Orthorhombic HfRh from first principles

This crystal was built from NbRh (Pmma) by replacing Nb by Hf.

Structure relaxed by r2SCAN in our DFT code. Relaxed separately: the hybrid HSE06 (our DFT code), PBEsol (our DFT code) and the hybrid HSEsol (our DFT code).

Computing times, on virtual CPUs of a shared AMD EPYC server
Method | k-points | One run
r2SCAN (our DFT code) | 2×11×7 | 2 min on 1 CPU
r2SCAN (VASP) | 2×11×7 | not given
PBEsol (our DFT code) | 2×11×7 | 95 s on 1 CPU
r2SCAN+SOC (our DFT code) | 2×11×7 | 3 min on 4 CPUs
HSE06 (our DFT code) | 2×10×7 | 1.9 min on 8 CPUs
HSEsol (our DFT code) | 2×10×7 | 79 s on 8 CPUs
One run is the wall time to compute the 12-atom cell from scratch, at fixed geometry with those k-points, plus any analysis of its bands, orbitals and charges, which differs between methods.

HSE06 tends to make a metal's bands too wide and its moments too large, so a GGA is often nearer to measurement. HSEsol tends to make a metal's bands too wide and its moments too large, so a GGA is often nearer to measurement. HSEsol is HSE06's screened hybrid on PBEsol in place of PBE. The density of states is a broadened average over interpolated bands, and can be 20% or more from the value at the Fermi level itself.

The crystal is orthorhombic (Pmma). Its primitive cell in extended XYZ format, in Å:
12
Lattice="13.9691 0 0 0 3.1039 0 0 0 4.7625" pbc="T T T"
Hf 3.492 0 0.97
Hf 10.477 0 3.792
Hf 1.192 0 3.539
Hf 12.777 0 1.223
Hf 5.792 0 3.539
Hf 8.177 0 1.223
Rh 3.492 1.552 3.221
Rh 10.477 1.552 1.541
Rh 1.099 1.552 1.202
Rh 12.87 1.552 3.561
Rh 5.886 1.552 1.202
Rh 8.083 1.552 3.561

At 0 K, PBEsol finds it unstable, with imaginary vibration at the zone centre (down to 40i cm⁻¹). The machine-learned potential PET-OMAD-S relaxes the crystal into a higher symmetry, or very nearly so.

Formation energy (eV/atom): r2SCAN gives −0.880, HSE06 gives −1.004, PBEsol gives −0.821
Volume per atom (Å³): r2SCAN gives 17.21, HSE06 gives 17.30, PBEsol gives 16.87, HSEsol gives 16.87
Density of states within 0.4 eV of E_F (states/eV per atom): r2SCAN gives 0.75, HSE06 gives 0.51, PBEsol gives 0.83, HSEsol gives 0.52

It has no band gap in r2SCAN, and the states at the Fermi level are mainly Hf d and Rh d. It has none in HSE06 or HSEsol either.

A sample of this composition has been made, with a cell that fits Pm-3m (quoted by İyigör et al., 2017).